Relaxed structures: Pb3SO6

In a sheet of Pb3SO6, every Pb atom was replaced by Sr, Sn or Ba. Each began in the structure of Pb3SO6, and the atoms and the in-plane lattice relaxed within its symmetry.

A sheet of Pb3SO6, relaxed in PBEsol (VASP):
20
Lattice="5.7616 0 0 0 7.1047 0 0 0 21.3344" pbc="T T F"
O 4.321 6.186 7.42
O 3.118 4.056 7.5
O 5.525 4.056 7.5
Pb 4.321 1.581 7.692
S 4.321 4.818 7.96
Pb 1.44 3.502 9.348
O 2.885 1.657 9.437
O 5.757 1.657 9.437
O 4.321 4.851 9.464
Pb 1.44 7.018 10.002
Pb 4.321 1.902 11.332
O 0.005 0.158 11.897
O 2.876 0.158 11.897
O 1.44 4.068 11.87
Pb 4.321 5.418 11.987
S 1.44 4.102 13.374
Pb 1.44 0.234 13.643
O 0.237 4.863 13.835
O 2.644 4.863 13.835
O 1.44 2.733 13.915

A sheet of Sr3SO6, unstable to distortion according to a learned potential, relaxed in PBEsol (VASP):
20
Lattice="6.1107 0 0 0 7.234 0 0 0 19.4122" pbc="T T F"
O 3.375 4.344 6.689
O 5.791 4.344 6.689
O 4.583 6.47 6.658
Sr 4.583 1.784 6.799
S 4.583 5.084 7.16
Sr 1.528 3.511 8.314
O 0.01 1.792 8.435
O 3.045 1.792 8.435
O 4.583 5.084 8.667
Sr 1.528 0.117 9.12
Sr 4.583 1.731 10.292
O 1.528 3.998 10.745
O 3.065 0.056 10.977
O 6.101 0.056 10.977
Sr 4.583 5.571 11.098
S 1.528 3.998 12.252
Sr 1.528 0.064 12.613
O 0.32 4.738 12.723
O 2.735 4.738 12.723
O 1.528 2.611 12.754

A sheet of Sn3SO6, unstable to distortion according to a learned potential, relaxed in PBEsol (VASP):
20
Lattice="5.5239 0 0 0 6.9696 0 0 0 19.29" pbc="T T F"
O 4.143 6.004 6.385
O 2.935 3.878 6.488
O 5.351 3.878 6.488
Sn 4.143 1.388 6.736
S 4.143 4.64 6.947
Sn 1.381 3.428 8.285
O 2.781 1.536 8.427
O 5.505 1.536 8.427
O 4.143 4.683 8.44
Sn 1.381 6.883 9.054
Sn 4.143 1.867 10.236
O 1.381 4.067 10.85
O 0.019 0.245 10.863
O 2.743 0.245 10.863
Sn 4.143 5.322 11.005
S 1.381 4.11 12.343
Sn 1.381 0.392 12.554
O 0.173 4.872 12.802
O 2.589 4.872 12.802
O 1.381 2.746 12.905

A sheet of Ba3SO6, unstable to distortion according to a learned potential, relaxed in PBEsol (VASP):
20
Lattice="6.2598 0 0 0 7.5344 0 0 0 19.7796" pbc="T T F"
O 3.486 4.504 6.712
O 5.904 4.504 6.712
Ba 4.695 1.81 6.807
O 4.695 6.632 6.791
S 4.695 5.219 7.215
Ba 1.565 3.716 8.487
O 0.01 1.852 8.575
O 3.12 1.852 8.575
O 4.695 5.149 8.724
Ba 1.565 0.006 9.186
Ba 4.695 1.918 10.594
O 1.565 4.31 11.056
O 3.14 0.072 11.205
O 6.25 0.072 11.205
Ba 4.695 5.743 11.293
S 1.565 4.24 12.565
Ba 1.565 0.114 12.973
O 1.565 2.827 12.989
O 0.356 4.955 13.068
O 2.774 4.955 13.068

A sheet of Sn3SO6, held on the lattice of Pb3SO6, relaxed in PBEsol (VASP):
20
Lattice="5.761 0 0 0 7.1043 0 0 0 21.3344" pbc="T T F"
O 3.11 4.133 7.592
O 5.531 4.133 7.592
O 4.321 6.254 7.725
Sn 4.321 1.469 7.854
S 4.321 4.823 8.12
Sn 1.44 3.508 9.315
O 2.905 1.617 9.494
O 5.736 1.617 9.494
O 4.321 4.71 9.619
Sn 1.44 7.077 10.041
Sn 4.321 1.842 11.294
O 1.44 4.209 11.715
O 0.025 0.198 11.841
O 2.856 0.198 11.841
Sn 4.321 5.411 12.019
S 1.44 4.096 13.215
Sn 1.44 0.345 13.48
O 1.44 2.665 13.609
O 0.23 4.787 13.742
O 2.651 4.787 13.742
